Relaxed structures: NaAs

Films of NaAs with (100) faces were cut to different thicknesses. Each has the bulk's composition, and bare surfaces. The in-plane lattice was held at the bulk's, and all atoms relaxed.

The (100) surface of NaAs (P212121), 5.9 Å film, relaxed in PBEsol (GPAW):
16
Lattice="6.1885 0 0 0 10.4695 0 0 0 17.5849" pbc="T T F"
Na 2.128 7.94 6.318
As 3.634 5.542 6.393
Na 0.792 4.405 6.621
As 0.999 1.522 7.208
Na 3.793 2.798 7.56
As 5.224 6.607 7.779
As 2.591 10.389 7.8
Na 5.592 9.787 8.313
Na 2.498 5.917 9.272
As 5.685 5.316 9.785
As 2.13 9.097 9.806
Na 0.699 2.437 10.025
As 4.094 3.713 10.377
Na 3.886 0.829 10.964
As 0.54 10.163 11.192
Na 5.223 7.765 11.267

The (100) surface of NaAs (P212121), 8.9 Å film, relaxed in PBEsol (GPAW):
24
Lattice="6.1885 0 0 0 10.4695 0 0 0 20.541" pbc="T T F"
As 3.225 5.904 6.423
Na 2.618 8.727 6.353
Na 0.873 4.144 6.632
As 1.609 1.131 6.918
Na 3.835 3.115 7.57
As 5.071 6.543 7.715
Na 5.998 9.663 8.209
As 3.262 0.255 8.422
Na 2.201 6.127 9.245
As 5.726 4.769 9.332
Na 1.082 2.184 9.695
As 2.362 9.026 9.953
As 3.827 3.792 10.588
Na 5.106 7.419 10.846
As 0.462 10.004 11.209
Na 3.987 0.893 11.296
As 2.927 5.49 12.119
Na 0.19 4.428 12.332
As 1.118 1.308 12.826
Na 2.354 8.35 12.971
As 4.58 6.366 13.623
Na 5.315 9.379 13.909
As 2.963 0.669 14.118
Na 3.571 3.492 14.188

The (100) surface of NaAs (P212121), 11.8 Å film, relaxed in PBEsol (GPAW):
32
Lattice="6.1885 0 0 0 10.4695 0 0 0 23.4972" pbc="T T F"
Na 0.948 4.246 6.587
As 3.449 5.774 6.567
Na 1.806 8.212 6.682
As 0.518 1.317 6.942
Na 4.13 3.061 7.736
As 5.302 6.593 7.772
As 2.521 0.493 7.872
Na 5.235 9.695 8.319
As 6.103 4.902 9.418
Na 2.621 6.138 9.415
As 2.07 9.251 9.643
Na 0.911 2.18 9.792
As 4.275 3.897 10.736
Na 5.525 7.333 10.934
Na 3.783 0.853 11.063
As 0.31 10.057 11.19
As 3.404 5.648 12.307
Na 0.689 4.382 12.434
Na 2.431 8.371 12.563
As 1.18 1.338 12.761
Na 4.006 3.055 13.705
As 5.164 6.453 13.854
As 3.008 0.333 14.079
Na 5.715 9.567 14.082
Na 2.141 6.009 15.178
As 5.616 4.742 15.625
As 2.208 9.111 15.725
Na 1.036 2.174 15.761
As 3.613 3.918 16.555
Na 4.9 7.492 16.815
Na 4.042 0.989 16.91
As 0.354 9.93 16.93

The (100) surface of NaAs (P212121), 14.8 Å film, relaxed in PBEsol (GPAW):
40
Lattice="6.1885 0 0 0 10.4695 0 0 0 26.4534" pbc="T T F"
Na 0.876 4.261 6.589
As 3.388 5.755 6.56
Na 1.789 8.209 6.679
As 0.554 1.309 6.917
Na 4.074 3.046 7.723
As 5.222 6.592 7.781
As 2.525 0.466 7.9
Na 5.231 9.71 8.269
As 6.01 4.898 9.431
Na 2.521 6.101 9.415
As 2.047 9.203 9.646
Na 0.871 2.188 9.758
As 4.19 3.885 10.751
Na 5.324 7.365 10.873
Na 3.719 0.827 11.076
As 0.249 10.022 11.129
As 3.317 5.613 12.347
Na 0.614 4.393 12.399
As 1.08 1.309 12.682
Na 2.184 8.314 12.66
Na 4.005 3.079 13.794
As 5.108 6.544 13.772
As 2.872 0.378 14.106
Na 5.574 9.628 14.055
As 5.939 4.788 15.324
Na 2.47 6.061 15.378
Na 0.865 2.13 15.581
As 1.998 9.119 15.702
Na 5.317 7.423 16.695
As 4.142 3.969 16.808
Na 3.667 0.866 17.039
As 0.179 10.133 17.022
Na 0.958 4.475 18.184
As 3.663 5.7 18.553
As 0.967 1.358 18.673
Na 2.115 8.281 18.73
As 5.634 6.544 19.536
Na 4.4 2.974 19.774
As 2.801 0.521 19.894
Na 5.313 9.496 19.864
